Crystal record: Cs2Hg2Br2I3Cl (Pm)

Cs2Hg2Br2I3Cl was modelled from CsHgBrI2 (P21/m) by replacing 25% of the I by Cl in an ordered pattern.

We optimised the atoms and lattice with plane-wave r2SCAN in our DFT code, keeping the symmetry. We then ran the hybrid HSE06 (our DFT code) and PBEsol+D3(BJ) (GPAW) on the result. For comparison we relaxed it with PBEsol (our DFT code).

Computing times, on virtual CPUs of a shared AMD EPYC server
Method | k-points | One run
r2SCAN (our DFT code) | 3×4×3 | 2 min on 1 CPU
PBEsol (our DFT code) | 3×4×3 | 57 s on 1 CPU
PBEsol+D3(BJ) (GPAW) | 3×4×3 | not given
HSE06 (our DFT code) | 2×2×2 | 80 s on 1 CPU
One run is the wall time to compute the 10-atom cell from scratch, at fixed geometry with those k-points, plus any analysis of its bands, orbitals and charges, which differs between methods.

Spin-orbit coupling is left out of the properties listed below, though the crystal holds Hg and I. The formation energy's elemental references include the Br2 molecule and the I2 molecule.

The crystal is monoclinic (Pm). Its primitive cell in extended XYZ format, in Å:
10
Lattice="8.0688 0 -0.2874 0 6.7787 0 -2.4795 0 8.3957" pbc="T T T"
Br 3.296 5.084 5.389
Br 2.462 1.695 3.031
Cl -1.052 5.084 5.851
I 6.932 1.695 1.637
I 4.217 5.084 1.204
I 0.973 1.695 6.865
Cs 0.675 5.084 2.81
Cs 5.024 1.695 5.698
Hg 1.185 5.084 6.911
Hg 4.235 1.695 1.144

Property | r2SCAN | HSE06 | PBEsol | PBEsol+D3(BJ)
Band gap (eV) | 2.52 | 3.18 | 2.01 | 2.20
Formation energy (eV/atom) | −1.213 | n/a | −1.099 | n/a
Volume per atom (Å³) | 45.44 | n/a | 43.21 | n/a
Harmonic-mean electron mass (m_e) | 0.645 | n/a | 0.549 | 0.489
Long-wavelength refractive index | 1.82 | n/a | 1.95 | n/a

In r2SCAN the gap is nearly direct; the valence edge is mainly I p and Br p; the conduction edge is mainly Hg s and I p.

At 0 K, r2SCAN finds a vibration that is very soft or unstable.